Relaxed structures: Al4PAs3

In Al4PAs3, every Al atom was replaced by Ga or In. Each began in the structure of Al4PAs3, and the atoms and the lattice relaxed within its symmetry.

Al4PAs3 (I-42m), relaxed in LDA (Quantum ESPRESSO):
{"group": "I-42m", "cell": {"a": 5.584, "c": 11.165}, "sites": [["Al", "8i", 0.2441, 0.2441, 0.1229], ["As", "2b", 0, 0, 0.5], ["As", "4d", 0, 0.5, 0.25], ["P", "2a", 0, 0, 0]]}

Al4PAs3 (I-42m), relaxed in WC (SIESTA):
{"group": "I-42m", "cell": {"a": 5.649, "c": 11.298}, "sites": [["Al", "8i", 0.244, 0.244, 0.1228], ["As", "2b", 0, 0, 0.5], ["As", "4d", 0, 0.5, 0.25], ["P", "2a", 0, 0, 0]]}

Ga4PAs3 (I-42m), relaxed in r2SCAN (VASP):
{"group": "I-42m", "cell": {"a": 5.611, "c": 11.223}, "sites": [["As", "2b", 0, 0, 0.5], ["As", "4d", 0, 0.5, 0.25], ["Ga", "8i", 0.2438, 0.2438, 0.1228], ["P", "2a", 0, 0, 0]]}

Ga4PAs3 (I-42m), relaxed in PBEsol (VASP):
{"group": "I-42m", "cell": {"a": 5.604, "c": 11.205}, "sites": [["As", "2b", 0, 0, 0.5], ["As", "4d", 0, 0.5, 0.25], ["Ga", "8i", 0.2434, 0.2434, 0.1227], ["P", "2a", 0, 0, 0]]}

Ga4PAs3 (I-42m), relaxed in LDA (Quantum ESPRESSO):
{"group": "I-42m", "cell": {"a": 5.553, "c": 11.104}, "sites": [["As", "2b", 0, 0, 0.5], ["As", "4d", 0, 0.5, 0.25], ["Ga", "8i", 0.2435, 0.2435, 0.1227], ["P", "2a", 0, 0, 0]]}

In4PAs3 (I-42m), relaxed in r2SCAN (VASP):
{"group": "I-42m", "cell": {"a": 6.058, "c": 12.113}, "sites": [["As", "2b", 0, 0, 0.5], ["As", "4d", 0, 0.5, 0.25], ["In", "8i", 0.2446, 0.2446, 0.123], ["P", "2a", 0, 0, 0]]}

In4PAs3 (I-42m), relaxed in PBEsol (VASP):
{"group": "I-42m", "cell": {"a": 6.038, "c": 12.074}, "sites": [["As", "2b", 0, 0, 0.5], ["As", "4d", 0, 0.5, 0.25], ["In", "8i", 0.2443, 0.2443, 0.1229], ["P", "2a", 0, 0, 0]]}

In4PAs3 (I-42m), relaxed in LDA (Quantum ESPRESSO):
{"group": "I-42m", "cell": {"a": 5.976, "c": 11.95}, "sites": [["As", "2b", 0, 0, 0.5], ["As", "4d", 0, 0.5, 0.25], ["In", "8i", 0.2443, 0.2443, 0.1229], ["P", "2a", 0, 0, 0]]}

In4PAs3 (I-42m), relaxed in WC (SIESTA):
{"group": "I-42m", "cell": {"a": 6.062, "c": 12.127}, "sites": [["As", "2b", 0, 0, 0.5], ["As", "4d", 0, 0.5, 0.25], ["In", "8i", 0.2445, 0.2445, 0.123], ["P", "2a", 0, 0, 0]]}

Ga4PAs3 (I-42m), held on the lattice of Al4PAs3, relaxed in r2SCAN (VASP):
{"group": "I-42m", "cell": {"a": 5.625, "c": 11.246}, "sites": [["As", "2b", 0, 0, 0.5], ["As", "4d", 0, 0.5, 0.25], ["Ga", "8i", 0.2438, 0.2438, 0.1228], ["P", "2a", 0, 0, 0]]}

Ga4PAs3 (I-42m), held on the lattice of Al4PAs3, relaxed in PBEsol (VASP):
{"group": "I-42m", "cell": {"a": 5.628, "c": 11.252}, "sites": [["As", "2b", 0, 0, 0.5], ["As", "4d", 0, 0.5, 0.25], ["Ga", "8i", 0.2434, 0.2434, 0.1227], ["P", "2a", 0, 0, 0]]}

Ga4PAs3 (I-42m), held on the lattice of Al4PAs3, relaxed in LDA (Quantum ESPRESSO):
{"group": "I-42m", "cell": {"a": 5.584, "c": 11.165}, "sites": [["As", "2b", 0, 0, 0.5], ["As", "4d", 0, 0.5, 0.25], ["Ga", "8i", 0.2435, 0.2435, 0.1227], ["P", "2a", 0, 0, 0]]}

Ga4PAs3 (I-42m), held on the lattice of Al4PAs3, relaxed in WC (SIESTA):
{"group": "I-42m", "cell": {"a": 5.649, "c": 11.299}, "sites": [["As", "2b", 0, 0, 0.5], ["As", "4d", 0, 0.5, 0.25], ["Ga", "8i", 0.2436, 0.2436, 0.1228], ["P", "2a", 0, 0, 0]]}
